Relaxed structures from a DFT study of B on W's site in WSe2 (P63/mmc)

They can include metastable forms and reference structures, such as a clean host or a free molecule. Learned potentials proposed many of the starting structures, and made any amorphous part.

A periodic cell (BSe36W17, charge +1), relaxed in r2SCAN+rVV10:
54
Lattice="9.9001 0 0 4.95 8.5737 0 0 0 13.1509" pbc="T T T"
Se 1.741 0.931 1.522
Se 5.003 0.947 1.603
Se 3.372 3.86 1.574
Se 8.309 6.619 1.586
Se 11.479 6.573 1.631
Se 4.964 6.656 1.596
Se 8.241 0.863 1.724
Se 6.699 3.773 1.744
Se 9.873 3.588 1.853
B 11.001 2.3 2.95
W 3.36 1.964 3.223
W 6.642 7.566 3.216
W 13.127 7.552 3.23
W 11.618 4.722 3.333
W 4.975 4.762 3.303
W 9.862 7.636 3.308
W 6.536 1.832 3.386
W 8.27 4.873 3.424
Se 1.304 1.136 4.606
Se 8.163 0.926 4.94
Se 4.957 6.714 4.899
Se 4.835 0.959 4.993
Se 3.338 3.805 4.985
Se 6.625 3.815 5.009
Se 11.544 6.684 4.975
Se 8.213 6.806 5.025
Se 9.897 3.998 5.071
Se 3.288 1.904 8.205
Se 6.593 1.897 8.196
Se 9.888 1.9 8.2
Se 4.941 4.765 8.204
Se 8.244 4.766 8.203
Se 11.543 4.762 8.204
Se 6.586 7.625 8.209
Se 9.892 7.621 8.207
Se 13.194 7.621 8.203
W 1.643 0.962 9.869
W 4.949 0.959 9.864
W 8.243 0.954 9.863
W 3.296 3.815 9.864
W 6.6 3.811 9.857
W 9.898 3.811 9.859
W 4.945 6.675 9.869
W 8.244 6.673 9.865
W 11.55 6.673 9.864
Se 3.294 1.908 11.526
Se 6.595 1.904 11.526
Se 9.884 1.905 11.526
Se 4.946 4.76 11.522
Se 8.242 4.758 11.52
Se 11.539 4.76 11.525
Se 6.591 7.62 11.525
Se 9.893 7.619 11.522
Se 13.186 7.624 11.53

A periodic cell (BSe76W37, charge +1), relaxed in r2SCAN+rVV10:
114
Lattice="-11.5501 -8.5737 0 -13.2001 5.7158 0 -6.6001 0 -13.1509" pbc="T T T"
Se -16.383 -7.617 -11.662
Se -14.775 -4.698 -11.591
Se -26.324 -1.896 -11.559
Se -19.828 3.815 -11.568
Se -16.457 3.804 -11.589
Se -24.717 -4.759 -11.504
Se -19.765 -1.957 -11.472
Se -9.978 -1.982 -11.542
Se -23.061 -1.94 -11.497
Se -16.503 -1.934 -11.506
Se -13.205 -1.9 -11.518
Se -24.728 0.92 -11.516
Se -21.446 0.92 -11.526
Se -18.151 0.936 -11.524
Se -11.575 0.942 -11.509
Se -8.307 0.871 -11.451
Se -14.866 0.951 -11.527
Se -21.378 -4.808 -11.383
Se -18.156 -4.974 -11.31
B -17.02 -6.267 -10.231
W -18.125 4.746 -9.966
W -14.766 -6.601 -9.942
W -26.408 -3.789 -9.879
W -13.177 -3.818 -9.859
W -8.367 -0.996 -9.917
W -14.859 -0.947 -9.853
W -23.094 1.868 -9.852
W -19.812 1.911 -9.88
W -16.514 1.937 -9.879
W -13.23 1.904 -9.851
W -23.08 -3.822 -9.807
W -16.412 -3.825 -9.827
W -24.718 -0.974 -9.845
W -21.433 -0.96 -9.832
W -18.136 -0.958 -9.833
W -11.573 -0.97 -9.846
W -9.975 1.821 -9.756
W -19.751 -3.768 -9.7
Se -16.846 -7.433 -8.568
Se -19.806 3.868 -8.281
Se -14.798 -4.78 -8.173
Se -11.535 -4.782 -8.183
Se -26.425 -1.896 -8.209
Se -23.082 -1.909 -8.157
Se -16.468 -1.905 -8.172
Se -13.214 -1.915 -8.187
Se -9.928 -1.938 -8.18
Se -11.656 0.914 -8.151
Se -8.383 0.889 -8.168
Se -21.43 0.963 -8.182
Se -18.154 0.985 -8.204
Se -14.89 0.966 -8.196
Se -13.228 3.816 -8.188
Se -16.534 3.871 -8.231
Se -21.44 -4.792 -8.118
Se -18.113 -4.637 -8.08
Se -19.788 -1.831 -8.123
Se -19.805 1.907 -4.951
Se -18.155 -6.668 -4.944
Se -14.862 -6.671 -4.946
Se -11.557 -6.67 -4.947
Se -23.107 -3.812 -4.945
Se -19.803 -3.812 -4.946
Se -16.501 -3.814 -4.941
Se -13.206 -3.813 -4.943
Se -9.907 -3.81 -4.948
Se -21.455 -0.953 -4.947
Se -18.149 -0.954 -4.948
Se -14.851 -0.955 -4.944
Se -11.557 -0.954 -4.943
Se -8.256 -0.952 -4.948
Se -4.959 -0.947 -4.949
Se -16.504 1.907 -4.949
Se -13.207 1.906 -4.944
Se -9.906 1.9 -4.947
Se -14.858 4.765 -4.947
W -13.208 -7.621 -3.284
W -21.455 -4.765 -3.285
W -18.152 -4.763 -3.281
W -14.853 -4.768 -3.279
W -11.554 -4.765 -3.285
W -8.255 -4.761 -3.289
W -23.105 -1.904 -3.285
W -19.802 -1.905 -3.288
W -16.501 -1.908 -3.282
W -13.204 -1.909 -3.279
W -9.904 -1.906 -3.283
W -6.606 -1.904 -3.286
W -18.154 0.953 -3.289
W -14.855 0.952 -3.283
W -11.557 0.952 -3.281
W -8.256 0.952 -3.283
W -4.957 0.953 -3.278
W -16.508 3.812 -3.285
W -13.208 3.812 -3.283
Se -14.854 -6.672 -1.615
Se -11.557 -6.67 -1.623
Se -23.104 -3.81 -1.624
Se -19.805 -3.809 -1.623
Se -16.501 -3.812 -1.615
Se -13.202 -3.817 -1.616
Se -9.906 -3.813 -1.621
Se -6.603 -3.811 -1.627
Se -18.152 -0.953 -1.625
Se -14.854 -0.955 -1.617
Se -11.554 -0.954 -1.618
Se -8.257 -0.954 -1.62
Se -4.958 -0.954 -1.62
Se -21.45 -0.949 -1.628
Se -16.507 1.904 -1.625
Se -13.207 1.907 -1.62
Se -9.907 1.904 -1.621
Se -6.608 1.907 -1.617
Se -14.861 4.764 -1.619

A periodic cell (BSe36W17, charge +1), relaxed in r2SCAN+rVV10:
54
Lattice="9.9001 0 0 4.95 8.5737 0 0 0 13.1509" pbc="T T T"
Se 6.639 3.847 1.526
Se 9.915 4.026 1.474
Se 8.229 6.836 1.517
Se 8.168 0.946 1.585
Se 4.845 0.988 1.552
Se 3.348 3.837 1.557
Se 11.558 6.714 1.568
Se 4.97 6.75 1.646
Se 1.301 1.176 1.957
W 6.554 1.861 3.148
W 8.291 4.896 3.114
W 4.987 4.79 3.234
W 11.632 4.754 3.212
W 9.879 7.663 3.234
W 3.374 1.996 3.322
W 6.657 7.599 3.323
W 13.133 7.592 3.311
B 11.025 2.281 3.656
Se 9.892 3.634 4.705
Se 8.247 0.895 4.82
Se 6.718 3.802 4.789
Se 5.025 0.977 4.935
Se 11.493 6.606 4.911
Se 4.979 6.687 4.939
Se 1.774 0.951 5.034
Se 3.391 3.899 4.966
Se 8.326 6.644 4.951
Se 3.297 1.896 8.17
Se 6.594 1.893 8.169
Se 9.887 1.894 8.166
Se 4.949 4.748 8.168
Se 8.244 4.746 8.168
Se 11.541 4.747 8.165
Se 6.592 7.608 8.163
Se 9.893 7.609 8.169
Se 13.188 7.607 8.159
W 1.645 0.948 9.822
W 4.949 0.947 9.831
W 8.247 0.942 9.828
W 3.3 3.804 9.828
W 6.601 3.8 9.832
W 9.898 3.801 9.831
W 4.946 6.662 9.822
W 8.246 6.66 9.826
W 11.549 6.658 9.826
Se 3.288 1.892 11.488
Se 6.595 1.887 11.493
Se 9.891 1.89 11.489
Se 11.544 4.748 11.487
Se 4.946 4.754 11.486
Se 8.243 4.753 11.489
Se 6.587 7.613 11.48
Se 9.893 7.606 11.484
Se 13.192 7.606 11.485

A periodic cell (BSe76W37, charge +1), relaxed in r2SCAN+rVV10:
114
Lattice="-11.5501 -8.5737 0 -13.2001 5.7158 0 -6.6001 0 -13.1509" pbc="T T T"
Se -21.422 -4.744 -11.617
Se -14.789 -4.735 -11.558
Se -18.098 -4.587 -11.649
Se -23.068 -1.861 -11.577
Se -16.455 -1.856 -11.564
Se -13.198 -1.87 -11.55
Se -9.91 -1.892 -11.558
Se -19.774 -1.782 -11.609
Se -8.366 0.929 -11.576
Se -24.721 0.979 -11.551
Se -21.416 1.009 -11.554
Se -11.637 0.961 -11.588
Se -24.761 -4.709 -11.548
Se -26.41 -1.847 -11.527
Se -18.138 1.031 -11.532
Se -14.872 1.013 -11.543
Se -19.787 3.912 -11.458
Se -16.518 3.916 -11.505
Se -16.845 -7.381 -11.152
W -19.732 -3.72 -10.032
W -9.954 1.867 -9.982
W -23.063 -3.774 -9.929
W -16.397 -3.771 -9.907
W -13.162 -3.772 -9.876
W -26.392 -3.741 -9.857
W -24.702 -0.926 -9.888
W -21.419 -0.912 -9.902
W -18.121 -0.91 -9.901
W -14.842 -0.9 -9.883
W -11.556 -0.924 -9.893
W -23.078 1.914 -9.885
W -19.796 1.956 -9.857
W -16.496 1.98 -9.858
W -13.213 1.951 -9.887
W -14.751 -6.555 -9.789
W -8.348 -0.953 -9.823
W -18.109 4.789 -9.77
B -17.003 -6.253 -9.463
Se -18.132 -4.914 -8.415
Se -21.36 -4.763 -8.353
Se -19.749 -1.906 -8.258
Se -8.285 0.918 -8.293
Se -11.51 -4.748 -8.218
Se -26.305 -1.85 -8.175
Se -23.043 -1.895 -8.237
Se -16.487 -1.881 -8.225
Se -13.189 -1.854 -8.218
Se -9.961 -1.935 -8.197
Se -6.609 -1.859 -8.169
Se -21.429 0.966 -8.209
Se -18.134 0.983 -8.211
Se -14.846 0.998 -8.21
Se -11.558 0.988 -8.23
Se -13.15 3.861 -8.233
Se -16.362 -7.576 -8.063
Se -14.76 -4.647 -8.144
Se -16.44 3.846 -8.148
Se -18.152 -6.669 -4.957
Se -11.552 -6.669 -4.954
Se -23.101 -3.814 -4.963
Se -19.8 -3.814 -4.961
Se -16.501 -3.815 -4.958
Se -13.198 -3.813 -4.952
Se -9.903 -3.813 -4.958
Se -21.452 -0.957 -4.962
Se -18.152 -0.956 -4.961
Se -14.851 -0.955 -4.959
Se -11.551 -0.954 -4.958
Se -8.254 -0.952 -4.961
Se -4.95 -0.955 -4.954
Se -19.802 1.902 -4.96
Se -16.502 1.904 -4.957
Se -13.202 1.906 -4.96
Se -9.899 1.902 -4.962
Se -14.851 4.765 -4.954
Se -14.847 -6.668 -4.949
W -13.199 -7.623 -3.288
W -21.451 -4.765 -3.298
W -18.151 -4.765 -3.293
W -14.851 -4.764 -3.29
W -11.548 -4.765 -3.289
W -8.251 -4.768 -3.299
W -23.101 -1.907 -3.3
W -19.802 -1.908 -3.297
W -16.502 -1.908 -3.297
W -13.201 -1.906 -3.295
W -9.9 -1.907 -3.296
W -6.604 -1.908 -3.298
W -18.152 0.949 -3.298
W -14.851 0.951 -3.296
W -11.551 0.953 -3.297
W -8.253 0.952 -3.296
W -4.952 0.952 -3.294
W -16.499 3.809 -3.293
W -13.2 3.811 -3.296
Se -14.853 -6.673 -1.627
Se -11.547 -6.673 -1.628
Se -23.101 -3.808 -1.633
Se -19.804 -3.812 -1.634
Se -16.501 -3.811 -1.632
Se -13.199 -3.811 -1.629
Se -9.896 -3.812 -1.633
Se -6.602 -3.815 -1.636
Se -21.455 -0.957 -1.633
Se -18.153 -0.957 -1.635
Se -14.853 -0.954 -1.635
Se -11.55 -0.952 -1.634
Se -8.251 -0.953 -1.635
Se -4.954 -0.956 -1.633
Se -16.502 1.901 -1.633
Se -13.201 1.907 -1.634
Se -9.903 1.906 -1.633
Se -6.603 1.905 -1.632
Se -14.849 4.76 -1.628

A periodic cell (BSe76W37, atomic moments summing to 0.9 μB), relaxed in r2SCAN+rVV10:
114
Lattice="-11.5501 -8.5737 0 -13.2001 5.7158 0 -6.6001 0 -13.1509" pbc="T T T"
Se -21.548 -4.702 -11.58
Se -9.952 -1.919 -11.555
Se -11.629 0.944 -11.555
Se -8.354 0.949 -11.647
Se -16.459 -7.698 -11.454
Se -24.788 -4.785 -11.511
Se -16.549 -1.95 -11.477
Se -26.395 -1.935 -11.495
Se -23.134 -1.898 -11.509
Se -19.827 -1.921 -11.504
Se -13.244 -1.945 -11.493
Se -24.803 0.944 -11.499
Se -21.487 0.95 -11.525
Se -18.174 0.922 -11.505
Se -14.878 0.916 -11.505
Se -16.473 3.745 -11.519
Se -19.788 3.79 -11.549
Se -14.951 -4.821 -11.388
Se -18.187 -4.922 -11.334
B -19.276 -6.252 -10.256
W -23.144 -3.816 -9.851
W -8.261 -0.979 -9.94
W -11.571 -0.942 -9.866
W -23.133 1.916 -9.861
W -19.828 1.9 -9.863
W -9.989 1.959 -9.939
W -18.105 4.693 -9.866
W -14.83 -6.789 -9.78
W -26.407 -3.842 -9.831
W -19.91 -3.814 -9.83
W -13.238 -3.836 -9.81
W -24.76 -0.955 -9.831
W -18.181 -0.966 -9.824
W -14.88 -0.971 -9.83
W -21.482 -0.944 -9.85
W -16.512 1.864 -9.836
W -13.229 1.882 -9.847
W -16.575 -3.765 -9.712
Se -7.881 1.17 -8.588
Se -21.516 -4.787 -8.175
Se -11.563 -4.759 -8.169
Se -23.113 -1.911 -8.178
Se -19.858 -1.902 -8.172
Se -13.208 -1.909 -8.179
Se -9.886 -1.854 -8.221
Se -14.859 0.932 -8.167
Se -21.482 0.966 -8.194
Se -18.194 0.954 -8.178
Se -11.53 0.957 -8.202
Se -19.825 3.831 -8.231
Se -16.496 3.758 -8.163
Se -13.217 3.781 -8.174
Se -16.416 -7.709 -8.15
Se -14.898 -4.809 -8.138
Se -18.204 -4.633 -8.093
Se -26.348 -1.953 -8.142
Se -16.522 -1.843 -8.122
Se -18.147 -6.668 -4.949
Se -14.848 -6.671 -4.948
Se -11.545 -6.669 -4.943
Se -23.097 -3.81 -4.943
Se -19.802 -3.81 -4.943
Se -16.499 -3.808 -4.946
Se -13.198 -3.813 -4.945
Se -9.895 -3.808 -4.943
Se -21.448 -0.952 -4.941
Se -18.148 -0.952 -4.942
Se -14.844 -0.953 -4.942
Se -11.546 -0.954 -4.944
Se -4.95 -0.955 -4.946
Se -8.244 -0.949 -4.945
Se -19.798 1.905 -4.942
Se -16.497 1.904 -4.942
Se -13.195 1.906 -4.943
Se -9.892 1.903 -4.946
Se -14.848 4.764 -4.941
W -13.197 -7.62 -3.28
W -21.449 -4.765 -3.279
W -18.149 -4.762 -3.284
W -14.848 -4.763 -3.284
W -11.546 -4.764 -3.281
W -8.247 -4.764 -3.278
W -23.095 -1.906 -3.278
W -19.799 -1.905 -3.278
W -16.496 -1.904 -3.28
W -13.195 -1.908 -3.279
W -9.895 -1.904 -3.28
W -6.598 -1.906 -3.279
W -18.148 0.952 -3.278
W -14.845 0.952 -3.28
W -11.544 0.952 -3.281
W -8.245 0.954 -3.279
W -4.949 0.951 -3.285
W -16.5 3.81 -3.28
W -13.195 3.811 -3.279
Se -14.852 -6.667 -1.623
Se -11.544 -6.669 -1.617
Se -23.095 -3.81 -1.613
Se -19.798 -3.811 -1.617
Se -16.499 -3.809 -1.621
Se -13.197 -3.815 -1.616
Se -9.899 -3.81 -1.615
Se -6.599 -3.813 -1.613
Se -21.448 -0.953 -1.61
Se -18.147 -0.954 -1.616
Se -14.845 -0.953 -1.615
Se -11.547 -0.953 -1.617
Se -8.247 -0.952 -1.616
Se -4.949 -0.952 -1.617
Se -16.497 1.904 -1.617
Se -13.195 1.905 -1.617
Se -9.896 1.904 -1.616
Se -6.596 1.908 -1.619
Se -14.848 4.763 -1.618

A periodic cell (BSe36W17, atomic moments summing to 0.9 μB), relaxed in r2SCAN+rVV10:
54
Lattice="9.9001 0 0 4.95 8.5737 0 0 0 13.1509" pbc="T T T"
Se 8.132 0.906 1.368
Se 4.884 0.962 1.601
Se 6.578 3.873 1.608
Se 4.959 6.592 1.566
Se 8.251 6.713 1.609
Se 11.511 6.657 1.605
Se 1.54 0.94 1.744
Se 3.18 3.768 1.734
Se 9.842 3.782 1.783
B 9.638 1.242 2.599
W 6.577 1.956 3.192
W 13.244 7.613 3.17
W 4.9 4.753 3.296
W 8.216 4.869 3.308
W 6.574 7.53 3.301
W 9.907 7.66 3.297
W 3.333 1.836 3.39
W 11.467 4.854 3.371
Se 8.732 1.27 4.419
Se 6.602 3.816 4.923
Se 4.908 6.681 4.943
Se 11.625 6.821 4.944
Se 1.734 0.887 4.982
Se 5.085 0.975 4.96
Se 3.25 3.808 4.984
Se 9.868 3.985 5.027
Se 8.255 6.727 5.003
Se 3.309 1.905 8.166
Se 6.616 1.906 8.172
Se 9.906 1.909 8.168
Se 4.958 4.765 8.169
Se 8.26 4.768 8.17
Se 11.555 4.77 8.166
Se 6.607 7.625 8.17
Se 9.911 7.623 8.172
Se 13.211 7.63 8.173
W 1.663 0.961 9.829
W 4.963 0.96 9.829
W 8.268 0.962 9.84
W 3.31 3.817 9.828
W 6.614 3.821 9.831
W 9.913 3.821 9.83
W 4.965 6.674 9.831
W 8.262 6.676 9.832
W 11.565 6.674 9.832
Se 3.307 1.908 11.492
Se 6.604 1.913 11.49
Se 9.915 1.913 11.496
Se 4.955 4.762 11.491
Se 8.26 4.767 11.497
Se 11.558 4.765 11.497
Se 6.609 7.625 11.494
Se 9.91 7.625 11.493
Se 13.211 7.616 11.492

A periodic cell (BSe36W17, charge -3), relaxed in r2SCAN+rVV10:
54
Lattice="9.9001 0 0 4.95 8.5737 0 0 0 13.1509" pbc="T T T"
Se 4.977 0.931 1.559
Se 6.605 3.807 1.627
Se 9.887 3.867 1.639
Se 4.957 6.617 1.617
Se 8.246 6.698 1.632
Se 11.556 6.705 1.588
Se 1.565 1.027 1.746
Se 3.253 3.784 1.662
Se 8.368 1.026 1.767
B 9.888 0.724 3.299
W 3.387 1.829 3.29
W 6.519 1.889 3.286
W 4.939 4.723 3.285
W 8.227 4.795 3.28
W 11.515 4.847 3.282
W 6.597 7.6 3.291
W 9.918 7.644 3.286
W 13.178 7.558 3.291
Se 1.575 1.016 4.842
Se 8.364 1.016 4.823
Se 3.251 3.786 4.91
Se 6.61 3.809 4.937
Se 9.887 3.846 4.907
Se 8.25 6.689 4.94
Se 4.978 0.928 5.016
Se 4.957 6.611 4.965
Se 11.552 6.697 4.985
Se 3.297 1.91 8.194
Se 6.601 1.909 8.196
Se 9.9 1.918 8.198
Se 4.945 4.768 8.195
Se 8.252 4.769 8.19
Se 11.542 4.768 8.189
Se 6.594 7.627 8.195
Se 9.9 7.627 8.202
Se 13.199 7.632 8.194
W 1.656 0.963 9.862
W 4.953 0.968 9.866
W 8.257 0.965 9.864
W 3.298 3.821 9.864
W 6.606 3.823 9.862
W 9.902 3.829 9.866
W 4.951 6.678 9.864
W 8.248 6.675 9.863
W 11.56 6.675 9.864
Se 3.294 1.91 11.535
Se 6.602 1.91 11.534
Se 9.901 1.914 11.531
Se 4.946 4.766 11.533
Se 8.247 4.769 11.538
Se 11.543 4.768 11.538
Se 6.595 7.629 11.531
Se 9.899 7.623 11.526
Se 13.199 7.631 11.532

A periodic cell (BSe76W37, charge -2, atomic moments summing to 0.8 μB), relaxed in r2SCAN+rVV10:
114
Lattice="-11.5501 -8.5737 0 -13.2001 5.7158 0 -6.6001 0 -13.1509" pbc="T T T"
Se -14.791 -4.781 -11.555
Se -21.489 -4.744 -11.556
Se -18.151 -4.702 -11.608
Se -16.481 -1.874 -11.565
Se -19.796 -1.836 -11.565
Se -16.41 -7.633 -11.477
Se -24.718 -4.758 -11.524
Se -26.327 -1.91 -11.53
Se -23.057 -1.876 -11.523
Se -13.169 -1.887 -11.519
Se -9.858 -1.854 -11.493
Se -24.707 0.973 -11.521
Se -21.413 1.003 -11.505
Se -18.128 0.988 -11.51
Se -14.815 0.952 -11.529
Se -11.504 0.968 -11.51
Se -16.442 3.801 -11.519
Se -19.767 3.886 -11.445
Se -19.603 -7.513 -11.281
B -19.047 -5.909 -10.166
W -14.757 -6.667 -9.869
W -26.348 -3.813 -9.855
W -23.079 -3.783 -9.86
W -16.429 -3.793 -9.937
W -13.174 -3.806 -9.872
W -19.827 -3.736 -9.929
W -14.843 -0.95 -9.871
W -24.695 -0.944 -9.861
W -21.411 -0.919 -9.855
W -18.136 -0.949 -9.877
W -16.446 1.9 -9.854
W -13.177 1.907 -9.86
W -11.53 -0.933 -9.838
W -23.08 1.933 -9.845
W -19.765 1.94 -9.832
W -9.914 1.946 -9.812
W -18.035 4.775 -9.83
W -8.264 -0.953 -9.749
Se -18.125 -5.106 -8.547
Se -16.392 -7.638 -8.205
Se -14.836 -4.763 -8.225
Se -11.531 -4.753 -8.198
Se -21.423 -4.706 -8.189
Se -26.333 -1.9 -8.193
Se -23.057 -1.879 -8.192
Se -19.759 -1.909 -8.197
Se -16.5 -1.946 -8.223
Se -13.197 -1.904 -8.203
Se -14.817 0.936 -8.193
Se -21.42 0.98 -8.183
Se -18.112 0.952 -8.198
Se -11.553 0.972 -8.175
Se -16.419 3.788 -8.176
Se -13.158 3.815 -8.193
Se -19.73 3.855 -8.165
Se -9.921 -1.916 -8.142
Se -8.354 0.917 -8.071
Se -18.147 -6.673 -4.956
Se -14.85 -6.675 -4.96
Se -11.545 -6.671 -4.951
Se -19.798 -3.817 -4.951
Se -16.503 -3.82 -4.957
Se -13.2 -3.816 -4.954
Se -18.15 -0.956 -4.954
Se -14.848 -0.956 -4.954
Se -11.548 -0.955 -4.951
Se -8.247 -0.956 -4.954
Se -4.948 -0.956 -4.957
Se -19.799 1.901 -4.951
Se -16.499 1.903 -4.951
Se -9.898 1.905 -4.952
Se -14.848 4.761 -4.95
Se -23.099 -3.813 -4.949
Se -9.898 -3.815 -4.947
Se -21.449 -0.958 -4.95
Se -13.198 1.905 -4.948
W -13.199 -7.622 -3.29
W -21.451 -4.765 -3.283
W -18.149 -4.769 -3.286
W -14.85 -4.77 -3.291
W -11.55 -4.767 -3.286
W -8.247 -4.769 -3.285
W -23.096 -1.91 -3.283
W -19.799 -1.909 -3.287
W -16.499 -1.911 -3.292
W -13.2 -1.91 -3.289
W -9.897 -1.907 -3.287
W -6.597 -1.909 -3.286
W -18.147 0.949 -3.287
W -8.247 0.949 -3.29
W -4.946 0.948 -3.291
W -14.848 0.951 -3.287
W -11.548 0.952 -3.286
W -16.499 3.809 -3.287
W -13.197 3.811 -3.283
Se -14.847 -6.674 -1.623
Se -11.547 -6.674 -1.622
Se -23.098 -3.81 -1.612
Se -19.799 -3.815 -1.621
Se -16.498 -3.815 -1.626
Se -13.204 -3.815 -1.625
Se -9.899 -3.814 -1.622
Se -6.597 -3.815 -1.622
Se -21.448 -0.959 -1.616
Se -18.146 -0.958 -1.624
Se -14.85 -0.956 -1.626
Se -11.55 -0.955 -1.624
Se -8.248 -0.955 -1.624
Se -4.949 -0.955 -1.622
Se -16.497 1.903 -1.622
Se -13.198 1.906 -1.62
Se -9.897 1.901 -1.622
Se -6.597 1.9 -1.624
Se -14.849 4.765 -1.62

A periodic cell (BSe36W17, charge -1, atomic moments summing to 1.7 μB), relaxed in r2SCAN+rVV10:
54
Lattice="9.9001 0 0 4.95 8.5737 0 0 0 13.1509" pbc="T T T"
Se 8.132 0.88 1.418
Se 4.87 0.936 1.62
Se 11.49 6.612 1.625
Se 8.249 6.679 1.642
Se 6.579 3.856 1.652
Se 4.976 6.623 1.651
Se 1.515 0.94 1.839
Se 9.825 3.712 1.827
Se 3.227 3.773 1.752
B 9.627 1.755 2.497
W 6.542 1.919 3.213
W 13.185 7.565 3.213
W 4.915 4.743 3.341
W 9.89 7.623 3.329
W 3.338 1.847 3.411
W 11.514 4.826 3.411
W 8.182 4.856 3.377
W 6.636 7.514 3.381
Se 8.763 1.253 4.34
Se 5.063 0.947 5
Se 3.275 3.801 5.025
Se 6.6 3.773 4.972
Se 4.912 6.682 4.979
Se 11.597 6.774 4.996
Se 1.744 0.868 5.053
Se 9.872 3.939 5.053
Se 8.294 6.697 5.07
Se 3.303 1.907 8.205
Se 6.608 1.904 8.212
Se 9.898 1.903 8.207
Se 4.952 4.765 8.207
Se 8.251 4.763 8.209
Se 11.551 4.766 8.206
Se 6.599 7.623 8.209
Se 9.903 7.624 8.215
Se 13.203 7.629 8.213
W 1.661 0.96 9.869
W 4.958 0.962 9.874
W 8.262 0.961 9.883
W 3.308 3.817 9.873
W 6.609 3.819 9.874
W 9.91 3.817 9.87
W 4.962 6.673 9.873
W 8.257 6.674 9.873
W 11.562 6.673 9.873
Se 3.297 1.907 11.539
Se 6.596 1.911 11.537
Se 9.908 1.908 11.539
Se 4.949 4.763 11.54
Se 8.254 4.764 11.537
Se 11.549 4.761 11.536
Se 6.602 7.625 11.537
Se 9.902 7.62 11.533
Se 13.204 7.614 11.535

A periodic cell (BSe36W17, net moment 1 μB), relaxed in HSE06:
54
Lattice="9.9001 0 0 4.95 8.5737 0 0 0 13.1509" pbc="T T T"
Se 8.151 0.89 1.414
Se 6.545 3.854 1.644
Se 4.96 6.593 1.64
Se 8.257 6.675 1.639
Se 4.891 0.94 1.651
Se 11.507 6.623 1.652
Se 1.544 0.913 1.796
Se 3.187 3.748 1.792
Se 9.815 3.742 1.792
B 9.674 1.775 2.416
W 6.584 1.954 3.219
W 13.238 7.577 3.218
W 4.909 4.736 3.344
W 8.152 4.841 3.348
W 6.614 7.491 3.348
W 9.903 7.625 3.329
W 3.33 1.813 3.422
W 11.484 4.832 3.423
Se 8.841 1.292 4.277
Se 1.743 0.845 5
Se 5.089 0.951 4.972
Se 3.255 3.787 5.019
Se 6.594 3.777 4.971
Se 9.855 3.947 5.004
Se 4.916 6.673 4.972
Se 8.275 6.685 5.048
Se 11.616 6.79 4.971
Se 3.303 1.902 8.197
Se 6.611 1.904 8.203
Se 9.9 1.904 8.201
Se 4.952 4.763 8.199
Se 8.255 4.763 8.201
Se 11.55 4.766 8.196
Se 6.603 7.624 8.201
Se 9.908 7.625 8.202
Se 13.206 7.629 8.203
W 1.658 0.958 9.85
W 3.305 3.814 9.847
W 6.608 3.818 9.849
W 4.96 6.673 9.85
W 8.259 6.675 9.849
W 11.561 6.673 9.85
W 4.958 0.961 9.85
W 8.261 0.96 9.86
W 9.909 3.816 9.85
Se 3.302 1.907 11.502
Se 6.599 1.912 11.501
Se 9.909 1.909 11.505
Se 4.949 4.761 11.499
Se 8.254 4.765 11.501
Se 11.554 4.763 11.501
Se 6.605 7.622 11.501
Se 9.905 7.622 11.499
Se 13.206 7.615 11.501

A periodic cell (BSe36W17, charge -1, net moment 2 μB), relaxed in HSE06:
54
Lattice="9.9001 0 0 4.95 8.5737 0 0 0 13.1509" pbc="T T T"
Se 1.762 0.896 1.537
Se 4.949 0.908 1.518
Se 8.143 0.903 1.538
Se 3.245 3.829 1.62
Se 6.651 3.849 1.615
Se 8.326 6.596 1.577
Se 11.495 6.595 1.578
Se 4.96 6.681 1.558
Se 9.904 3.219 2.258
W 3.397 1.889 3.198
W 6.495 1.903 3.187
W 4.943 4.775 3.225
W 6.657 7.606 3.167
W 13.144 7.59 3.172
W 9.909 7.623 3.252
W 8.226 4.847 3.356
W 11.57 4.83 3.357
B 9.905 2.228 4.079
Se 1.584 1.063 4.746
Se 8.316 1.07 4.723
Se 4.963 6.731 4.815
Se 4.962 0.949 4.925
Se 3.332 3.802 4.893
Se 6.568 3.807 4.889
Se 8.224 6.774 4.949
Se 11.584 6.76 4.952
Se 9.888 3.972 5.133
Se 3.298 1.896 8.201
Se 6.601 1.896 8.201
Se 9.899 1.894 8.201
Se 4.949 4.758 8.202
Se 8.242 4.76 8.203
Se 11.556 4.759 8.203
Se 6.596 7.618 8.204
Se 9.9 7.617 8.205
Se 13.201 7.618 8.203
W 9.904 3.807 9.845
W 1.654 0.951 9.857
W 4.954 0.953 9.855
W 8.254 0.951 9.858
W 3.305 3.806 9.854
W 6.603 3.807 9.854
W 4.954 6.668 9.855
W 8.251 6.667 9.854
W 11.557 6.667 9.854
Se 3.299 1.899 11.508
Se 6.601 1.899 11.509
Se 9.899 1.903 11.508
Se 4.949 4.755 11.506
Se 8.253 4.752 11.502
Se 11.545 4.752 11.502
Se 6.6 7.615 11.509
Se 9.901 7.613 11.503
Se 13.199 7.615 11.51
